Relaxed structures: In2TeSe

Sheets with different numbers of (0001) layers were taken from layered In2TeSe, stacked as in the bulk. Indices refer to the conventional cell of the ordered crystal (P-3m1). Each sheet stands free in vacuum, and its atoms and in-plane lattice relaxed.

In2TeSe (P-3m1), relaxed in rev-vdW-DF2 (Quantum ESPRESSO):
{"group": "P-3m1", "cell": {"a": 4.204, "c": 17.298}, "sites": [["In", "2d", "1/3", "2/3", 0.157], ["In", "2d", "1/3", "2/3", 0.319], ["Se", "2d", "1/3", "2/3", 0.9124], ["Te", "2d", "1/3", "2/3", 0.5956]]}

In2TeSe (P-3m1), relaxed in LDA (VASP):
{"group": "P-3m1", "cell": {"a": 4.122, "c": 16.805}, "sites": [["In", "2d", "1/3", "2/3", 0.1559], ["In", "2d", "1/3", "2/3", 0.3191], ["Se", "2d", "1/3", "2/3", 0.9147], ["Te", "2d", "1/3", "2/3", 0.5941]]}

A sheet of In2TeSe (P-3m1), 1 layer, relaxed in r2SCAN+D3(BJ) (VASP):
4
Lattice="4.1671 0 0 -2.0836 3.6088 0 0 0 18.4878" pbc="T T F"
Se 0 2.406 6.526
In 2.084 1.203 7.715
In 2.084 1.203 10.5
Te 0 2.406 11.959

A sheet of In2TeSe (P-3m1), 1 layer, relaxed in rev-vdW-DF2 (Quantum ESPRESSO):
4
Lattice="4.1907 0 0 -2.0953 3.6293 0 0 0 18.4878" pbc="T T F"
Se 0 2.42 6.497
In 2.095 1.21 7.709
In 2.095 1.21 10.508
Te 0 2.42 11.986

A sheet of In2TeSe (P-3m1), 1 layer, relaxed in LDA (VASP):
4
Lattice="4.1037 0 0 -2.0519 3.5539 0 0 0 18.4878" pbc="T T F"
Se 0 2.369 6.544
In 2.052 1.185 7.74
In 2.052 1.185 10.479
Te 0 2.369 11.937

A sheet of In2TeSe (P-3m1), 2 layers, relaxed in r2SCAN+D3(BJ) (VASP):
8
Lattice="4.1667 0 0 -2.0833 3.6085 0 0 0 27.2777" pbc="T T F"
Se 0 2.406 6.479
In 2.083 1.203 7.668
In 2.083 1.203 10.453
Te 0 2.406 11.912
Te 2.083 1.203 15.366
In 0 2.406 16.825
In 0 2.406 19.61
Se 2.083 1.203 20.798

A sheet of In2TeSe (P-3m1), 2 layers, relaxed in rev-vdW-DF2 (Quantum ESPRESSO):
8
Lattice="4.1929 0 0 -2.0965 3.6312 0 0 0 27.2777" pbc="T T F"
Se 0 2.421 6.477
In 2.096 1.21 7.685
In 2.096 1.21 10.488
Te 0 2.421 11.972
Te 2.096 1.21 15.306
In 0 2.421 16.789
In 0 2.421 19.593
Se 2.096 1.21 20.801

A sheet of In2TeSe (P-3m1), 2 layers, relaxed in LDA (VASP):
8
Lattice="4.1089 0 0 -2.0544 3.5584 0 0 0 27.2777" pbc="T T F"
Se 0 2.372 6.661
In 2.054 1.186 7.852
In 2.054 1.186 10.593
Te 0 2.372 12.058
Te 2.054 1.186 15.219
In 0 2.372 16.685
In 0 2.372 19.426
Se 2.054 1.186 20.617

A sheet of In2TeSe (P-3m1), 2 layers, relaxed in r2SCAN+rVV10 (VASP):
8
Lattice="4.1632 0 0 -2.0816 3.6055 0 0 0 27.2777" pbc="T T F"
Se 0 2.404 6.466
In 2.082 1.202 7.658
In 2.082 1.202 10.444
Te 0 2.404 11.91
Te 2.082 1.202 15.367
In 0 2.404 16.834
In 0 2.404 19.62
Se 2.082 1.202 20.812
